Relaxed structures: RuCo2Ag

Hydrostatic pressure was applied to RuCo2Ag. The atoms and the lattice relaxed at each pressure.

RuCo2Ag (P3m1), spin-polarized, relaxed in optB86b-vdW (VASP):
{"group": "P3m1", "cell": {"a": 2.651, "c": 8.593}, "sites": [["Ag", "1c", "2/3", "1/3", 0.1155], ["Co", "1a", 0, 0, 0.8492], ["Co", "1c", "2/3", "1/3", 0.6326], ["Ru", "1a", 0, 0, 0.4027]]}

RuCo2Ag (P3m1), spin-polarized, relaxed in OFR2 (VASP):
{"group": "P3m1", "cell": {"a": 2.636, "c": 8.559}, "sites": [["Ag", "1c", "2/3", "1/3", 0.1151], ["Co", "1a", 0, 0, 0.849], ["Co", "1c", "2/3", "1/3", 0.6335], ["Ru", "1a", 0, 0, 0.4024]]}

RuCo2Ag (P3m1), at 3 GPa, spin-polarized, relaxed in r2SCAN (our DFT code):
{"group": "P3m1", "cell": {"a": 2.639, "c": 8.642}, "sites": [["Ag", "1c", "2/3", "1/3", 0.1151], ["Co", "1a", 0, 0, 0.8492], ["Co", "1c", "2/3", "1/3", 0.6348], ["Ru", "1a", 0, 0, 0.4009]]}

RuCo2Ag (P3m1), at 3 GPa, spin-polarized, relaxed in PBEsol (our DFT code):
{"group": "P3m1", "cell": {"a": 2.622, "c": 8.494}, "sites": [["Ag", "1c", "2/3", "1/3", 0.1155], ["Co", "1a", 0, 0, 0.8502], ["Co", "1c", "2/3", "1/3", 0.6325], ["Ru", "1a", 0, 0, 0.4018]]}

RuCo2Ag (P3m1), at 3 GPa, spin-polarized, relaxed in optB86b-vdW (VASP):
{"group": "P3m1", "cell": {"a": 2.639, "c": 8.54}, "sites": [["Ag", "1c", "2/3", "1/3", 0.1153], ["Co", "1a", 0, 0, 0.8498], ["Co", "1c", "2/3", "1/3", 0.6328], ["Ru", "1a", 0, 0, 0.4021]]}

RuCo2Ag (P3m1), at 3 GPa, spin-polarized, relaxed in OFR2 (VASP):
{"group": "P3m1", "cell": {"a": 2.625, "c": 8.507}, "sites": [["Ag", "1c", "2/3", "1/3", 0.1149], ["Co", "1a", 0, 0, 0.8496], ["Co", "1c", "2/3", "1/3", 0.6336], ["Ru", "1a", 0, 0, 0.4019]]}

RuCo2Ag (P3m1), at 6 GPa, spin-polarized, relaxed in r2SCAN (our DFT code):
{"group": "P3m1", "cell": {"a": 2.628, "c": 8.585}, "sites": [["Ag", "1c", "2/3", "1/3", 0.1149], ["Co", "1a", 0, 0, 0.8498], ["Co", "1c", "2/3", "1/3", 0.6349], ["Ru", "1a", 0, 0, 0.4004]]}

RuCo2Ag (P3m1), at 6 GPa, spin-polarized, relaxed in PBEsol (our DFT code):
{"group": "P3m1", "cell": {"a": 2.612, "c": 8.449}, "sites": [["Ag", "1c", "2/3", "1/3", 0.1153], ["Co", "1a", 0, 0, 0.8507], ["Co", "1c", "2/3", "1/3", 0.6326], ["Ru", "1a", 0, 0, 0.4014]]}

RuCo2Ag (P3m1), at 6 GPa, spin-polarized, relaxed in optB86b-vdW (VASP):
{"group": "P3m1", "cell": {"a": 2.628, "c": 8.492}, "sites": [["Ag", "1c", "2/3", "1/3", 0.1151], ["Co", "1a", 0, 0, 0.8503], ["Co", "1c", "2/3", "1/3", 0.633], ["Ru", "1a", 0, 0, 0.4016]]}

RuCo2Ag (P3m1), at 6 GPa, spin-polarized, relaxed in OFR2 (VASP):
{"group": "P3m1", "cell": {"a": 2.615, "c": 8.459}, "sites": [["Ag", "1c", "2/3", "1/3", 0.1147], ["Co", "1a", 0, 0, 0.8502], ["Co", "1c", "2/3", "1/3", 0.6337], ["Ru", "1a", 0, 0, 0.4014]]}

RuCo2Ag (P3m1), at 9 GPa, spin-polarized, relaxed in r2SCAN (our DFT code):
{"group": "P3m1", "cell": {"a": 2.619, "c": 8.534}, "sites": [["Ag", "1c", "2/3", "1/3", 0.1147], ["Co", "1a", 0, 0, 0.8503], ["Co", "1c", "2/3", "1/3", 0.6349], ["Ru", "1a", 0, 0, 0.4]]}

RuCo2Ag (P3m1), at 9 GPa, spin-polarized, relaxed in PBEsol (our DFT code):
{"group": "P3m1", "cell": {"a": 2.603, "c": 8.407}, "sites": [["Ag", "1c", "2/3", "1/3", 0.1152], ["Co", "1a", 0, 0, 0.8511], ["Co", "1c", "2/3", "1/3", 0.6328], ["Ru", "1a", 0, 0, 0.4009]]}

RuCo2Ag (P3m1), at 9 GPa, spin-polarized, relaxed in optB86b-vdW (VASP):
{"group": "P3m1", "cell": {"a": 2.618, "c": 8.447}, "sites": [["Ag", "1c", "2/3", "1/3", 0.1149], ["Co", "1a", 0, 0, 0.8507], ["Co", "1c", "2/3", "1/3", 0.6331], ["Ru", "1a", 0, 0, 0.4012]]}

RuCo2Ag (P3m1), at 9 GPa, spin-polarized, relaxed in OFR2 (VASP):
{"group": "P3m1", "cell": {"a": 2.605, "c": 8.416}, "sites": [["Ag", "1c", "2/3", "1/3", 0.1146], ["Co", "1a", 0, 0, 0.8506], ["Co", "1c", "2/3", "1/3", 0.6338], ["Ru", "1a", 0, 0, 0.401]]}
